Relaxed structures: Al5GaSb6

Films of Al5GaSb6 with (010) faces were cut to different thicknesses. Each has the bulk's composition, and bare surfaces. Indices refer to the conventional cell of the ordered crystal (Cm). On the cubic axes of the simpler crystal in which Al and Ga aren't told apart, (010) is of the type {110}. The in-plane lattice was held at the bulk's, and all atoms relaxed.

Al5GaSb6 (Cm), relaxed in PBE (VASP):
{"group": "Cm", "cell": {"a": 7.629, "b": 13.214, "c": 7.629, "beta": 109.45}, "sites": [["Al", "2a", 0.3335, 0, 0.9999], ["Al", "4b", 0.3332, 0.3335, 0.9999], ["Al", "4b", 0.3334, 0.1667, 0.5002], ["Ga", "2a", 0.3333, 0.5, 0.5001], ["Sb", "2a", "11/24", 0.5, 0.8747], ["Sb", "2a", 0.4586, 0, 0.375], ["Sb", "4b", 0.4582, 0.3336, 0.3749], ["Sb", "4b", 0.4583, 0.1667, 0.8751]]}

The (010) surface of Al5GaSb6 (Cm), 6.6 Å film, relaxed in PBE (VASP):
12
Lattice="7.6288 0 0 -2.5406 7.1933 0 0 0 17.4063" pbc="T T F"
Sb 6.381 0.883 6.239
Sb 1.309 4.47 6.241
Al -1.061 3.453 6.974
Al 1.479 7.044 6.974
Al 7.35 0.197 8.703
Sb 2.328 1.036 8.703
Ga 2.291 3.775 8.703
Sb 4.886 4.653 8.703
Al -1.061 3.453 10.432
Al 1.479 7.044 10.432
Sb 6.381 0.883 11.167
Sb 1.309 4.47 11.166

The (010) surface of Al5GaSb6 (Cm), 13.2 Å film, relaxed in PBE (VASP):
24
Lattice="7.6288 0 0 -2.5406 7.1933 0 0 0 24.0131" pbc="T T F"
Sb 6.429 0.849 6.212
Sb 1.358 4.435 6.237
Al -0.961 3.377 7.062
Al 1.584 6.975 7.058
Al 7.505 0.088 8.579
Ga 2.433 3.675 8.607
Sb 2.432 0.973 8.738
Sb 4.981 4.576 8.744
Sb 6.282 0.954 10.848
Al 3.73 0.059 10.941
Al 6.271 3.658 10.95
Sb 1.196 4.548 10.861
Al 7.542 0.062 13.063
Al 2.46 3.656 13.072
Sb 2.467 0.951 13.152
Sb 5.012 4.551 13.165
Sb 6.251 0.98 15.269
Sb 1.162 4.569 15.275
Ga 3.704 0.078 15.406
Al 6.235 3.685 15.434
Al 2.854 3.378 16.955
Al -2.232 6.974 16.951
Sb 2.628 0.839 17.777
Sb 5.159 4.446 17.801

The (010) surface of Al5GaSb6 (Cm), 19.8 Å film, relaxed in PBE (VASP):
36
Lattice="7.6288 0 0 -2.5406 7.1933 0 0 0 30.6199" pbc="T T F"
Sb 6.46 0.826 6.219
Sb 1.389 4.414 6.24
Al -0.934 3.358 7.052
Al 1.61 6.956 7.054
Al 7.529 0.071 8.593
Ga 2.458 3.657 8.617
Sb 2.457 0.954 8.732
Sb 5.007 4.558 8.729
Al 3.759 0.038 10.927
Sb 6.312 0.932 10.869
Al 6.303 3.636 10.923
Sb 1.227 4.528 10.878
Al 7.568 0.041 13.094
Sb 2.484 0.94 13.123
Al 2.489 3.638 13.098
Sb 5.03 4.538 13.119
Ga 3.764 0.035 15.31
Sb 6.302 0.936 15.31
Al 6.308 3.633 15.31
Sb 1.221 4.536 15.31
Al 7.568 0.041 17.526
Sb 2.484 0.94 17.497
Al 2.489 3.638 17.522
Sb 5.03 4.538 17.501
Al 3.759 0.038 19.693
Al 6.303 3.636 19.697
Sb 1.227 4.528 19.742
Sb 6.312 0.932 19.751
Sb 2.457 0.954 21.888
Sb 5.007 4.558 21.891
Al 7.529 0.071 22.027
Ga 2.458 3.657 22.003
Al -0.934 3.358 23.568
Al 1.61 6.956 23.566
Sb 6.46 0.826 24.401
Sb 1.389 4.414 24.38
